Relaxed structures: Y2Sc5InN8

In Y2Sc5InN8, one Sc atom in 10 (site 4 of 4) was replaced by Mg or Cd. All runs used one cell of 32 atoms, in which the atoms and the lattice relaxed.

Y2Sc5InN8 (C222), relaxed in PBEsol (VASP):
{"group": "C222", "cell": {"a": 6.52, "b": 9.174, "c": 6.522}, "sites": [["In", "2d", 0, 0, 0.5], ["N", "4g", 0, 0.2464, 0], ["N", "4h", 0, 0.2606, 0.5], ["N", "8l", 0.2442, 0.4921, 0.2418], ["Sc", "2a", 0, 0, 0], ["Sc", "2b", 0, 0.5, 0], ["Sc", "2c", 0, 0.5, 0.5], ["Sc", "4k", 0.25, 0.25, 0.2463], ["Y", "4k", 0.25, 0.25, 0.7487]]}

Mg substituting for Sc (site 4 of 4) in Y2Sc5InN8 (C222), 1 in 10, relaxed in r2SCAN (VASP):
{"group": "I222", "cell": {"a": 6.569, "b": 9.205, "c": 13.165}, "sites": [["In", "2a", 0, 0, 0], ["In", "2c", 0, 0, 0.5], ["Mg", "2d", 0, 0.5, 0], ["N", "4g", 0, 0.254, 0], ["N", "4h", 0, 0.2588, 0.5], ["N", "8k", 0.0014, 0.2482, 0.7511], ["N", "8k", 0.2428, 0.4923, 0.3713], ["N", "8k", 0.2494, 0.0088, 0.3689], ["Sc", "2b", 0, 0.5, 0.5], ["Sc", "4i", 0, 0, 0.2502], ["Sc", "4j", 0, 0.5, 0.2496], ["Sc", "8k", 0.248, 0.2511, 0.8743], ["Y", "8k", 0.2488, 0.2526, 0.1235]]}

Mg substituting for Sc (site 4 of 4) in Y2Sc5InN8 (C222), 1 in 10, relaxed in PBEsol (VASP):
{"group": "I222", "cell": {"a": 6.52, "b": 9.146, "c": 13.064}, "sites": [["In", "2a", 0, 0, 0], ["In", "2c", 0, 0, 0.5], ["Mg", "2b", 0, 0.5, 0.5], ["N", "4g", 0, 0.2603, 0], ["N", "4h", 0, 0.2544, 0.5], ["N", "8k", 0.0013, 0.2479, 0.2512], ["N", "8k", 0.242, 0.4925, 0.8707], ["N", "8k", 0.2496, 0.0088, 0.8683], ["Sc", "2d", 0, 0.5, 0], ["Sc", "4i", 0, 0, 0.25], ["Sc", "4j", 0, 0.5, 0.2504], ["Sc", "8k", 0.2484, 0.2508, 0.3739], ["Y", "8k", 0.2489, 0.2525, 0.6235]]}

Cd substituting for Sc (site 4 of 4) in Y2Sc5InN8 (C222), 1 in 10, relaxed in r2SCAN (VASP):
{"group": "I222", "cell": {"a": 6.603, "b": 9.24, "c": 13.22}, "sites": [["Cd", "2b", 0, 0.5, 0.5], ["In", "2a", 0, 0, 0], ["In", "2c", 0, 0, 0.5], ["N", "4g", 0, 0.2576, 0], ["N", "4h", 0, 0.2417, 0.5], ["N", "8k", 0.0025, 0.2497, 0.2524], ["N", "8k", 0.2396, 0.4924, 0.8711], ["N", "8k", 0.2406, 0.0098, 0.8652], ["Sc", "2d", 0, 0.5, 0], ["Sc", "4i", 0, 0, 0.2515], ["Sc", "4j", 0, 0.5, 0.2488], ["Sc", "8k", 0.2492, 0.2502, 0.3731], ["Y", "8k", 0.249, 0.2532, 0.6236]]}

Cd substituting for Sc (site 4 of 4) in Y2Sc5InN8 (C222), 1 in 10, relaxed in PBEsol (VASP):
{"group": "I222", "cell": {"a": 6.555, "b": 9.17, "c": 13.122}, "sites": [["Cd", "2d", 0, 0.5, 0], ["In", "2a", 0, 0, 0], ["In", "2c", 0, 0, 0.5], ["N", "4g", 0, 0.2426, 0], ["N", "4h", 0, 0.2588, 0.5], ["N", "8k", 0.0027, 0.2495, 0.7527], ["N", "8k", 0.2389, 0.4927, 0.3706], ["N", "8k", 0.2405, 0.0098, 0.3644], ["Sc", "2b", 0, 0.5, 0.5], ["Sc", "4i", 0, 0, 0.2481], ["Sc", "4j", 0, 0.5, 0.2513], ["Sc", "8k", 0.2489, 0.2502, 0.8729], ["Y", "8k", 0.2491, 0.2536, 0.1235]]}
